Orthorhombic InGaPBi from first principles

This crystal was built from InAlPSb (Pmm2; itself made from InAlSb2 by substitution) by replacing Sb by Bi, then replacing Al by Ga.

How was it computed?
Structure relaxed by PBE in the program Quantum ESPRESSO. Also run on that structure: PBEsol (ABINIT). Relaxed separately: the machine-learned potential MACE-MPA-0.

Computing times, on virtual CPUs of a shared server
Method | k-points | One run
PBE (Quantum ESPRESSO) | 8×8×6 | 2.3 min on 8 CPUs
PBEsol (ABINIT) | 8×8×6 | not given
revTPSS (VASP) | 8×8×6 | not given
MACE-MPA-0 | n/a | under 1 s on 1 CPU
One run is the wall time to compute the 4-atom cell from scratch, at fixed geometry with those k-points, plus any analysis of its bands, orbitals and charges, which differs between methods.

The density of states is a broadened average over interpolated bands, and can be 20% or more from the value at the Fermi level itself. The formation energy's elemental references include orthorhombic P. The Fermi velocity is from interpolated bands, which at times puts it 10 to 20% too low.

Where are the atoms?
data_InGaPBi
_symmetry_space_group_name_H-M 'Pmm2'
_symmetry_Int_Tables_number 25
_cell_length_a 4.275
_cell_length_b 4.397
_cell_length_c 6.314
_cell_angle_alpha 90
_cell_angle_beta 90
_cell_angle_gamma 90
loop_
_atom_site_label
_atom_site_fract_x
_atom_site_fract_y
_atom_site_fract_z
Ga1 0 0 0.9692
P1 0.5 0 0.7653
In1 0.5 0.5 0.5369
Bi1 0 0.5 0.2286

What is known of its stability?
At 0 K, MACE-MPA-0 finds no imaginary vibration in a supercell of 32 atoms.

What does the calculation predict?
Formation energy (eV/atom): PBE gives −0.051, MACE-MPA-0 gives −0.093
Volume per atom (Å³): PBE gives 29.67, MACE-MPA-0 gives 29.20
Bulk modulus (GPa): MACE-MPA-0 gives 47
Density of states at E_F (states/eV per atom): PBE gives 0.15, PBEsol gives 0.16
Mean Fermi velocity (10⁵ m/s): PBEsol gives 4.1

It has no band gap in PBE.